Tetragonal LaHgSi from first principles

LaHgSi was modelled from LaZnSi (I41md) by replacing Zn by Ag, then replacing Ag by Hg.

How was it computed?
Our DFT code relaxed the cell in r2SCAN, with our DFT code's soft PAW datasets, plane waves to 500 eV, Gaussian smearing of 0.1 eV. A copy was also relaxed with the hybrid HSE06 (our DFT code), PBEsol (our DFT code) and r2SCAN+SOC (our DFT code).

Computing times, on virtual CPUs of a shared Intel Xeon server
Method | k-points | One run
r2SCAN (our DFT code) | 9×9×9 | 2.7 min on 2 CPUs
PBEsol (our DFT code) | 9×9×9 | 2 min on 1 CPU
rMS-RPBEl (VASP) | 9×9×9 | not given
r2SCAN+SOC (our DFT code) | 9×9×9 | 2.6 min on 4 CPUs
HSE06 (our DFT code) | 7×7×7 | 2.9 min on 6 CPUs
One run is the wall time to compute the 6-atom cell from scratch, at fixed geometry with those k-points, plus any analysis of its bands, orbitals and charges, which differs between methods.

HSE06 tends to make a metal's bands too wide and its moments too large, so a GGA is often nearer to measurement. The density of states is a broadened average over interpolated bands, and can be 20% or more from the value at the Fermi level itself.

Where are the atoms?
data_LaHgSi
_symmetry_space_group_name_H-M 'I41md'
_symmetry_Int_Tables_number 109
_cell_length_a 4.409
_cell_length_b 4.409
_cell_length_c 15.35
_cell_angle_alpha 90
_cell_angle_beta 90
_cell_angle_gamma 90
loop_
_atom_site_label
_atom_site_fract_x
_atom_site_fract_y
_atom_site_fract_z
Si1 0 0 0.4172
Hg1 0 0 0.5831
La1 0 0 0.9996

What does the calculation predict?
Property | Method and value
Formation energy (eV/atom) | r2SCAN gives −0.610, HSE06 gives −0.627, PBEsol gives −0.602, r2SCAN+SOC gives −0.676
Volume per atom (Å³) | r2SCAN gives 24.87, HSE06 gives 24.73, PBEsol gives 24.03, r2SCAN+SOC gives 24.67
Bulk modulus (GPa) | HSE06 gives 80, PBEsol gives 84
Density of states at E_F (states/eV per atom) | r2SCAN gives 0.53, HSE06 gives 0.43, PBEsol gives 0.61, r2SCAN+SOC gives 0.53
Shear modulus (GPa) | HSE06 gives 52, PBEsol gives 49
Debye temperature from elasticity (K) | HSE06 gives 284, PBEsol gives 277

It has no band gap in r2SCAN. It has none in HSE06 either.

What is known of its stability?
At 0 K, r2SCAN finds no imaginary vibration at the zone centre, though the machine-learned potential PET-OMAD-S finds it unstable, with imaginary vibration at the zone centre (down to 48i cm⁻¹).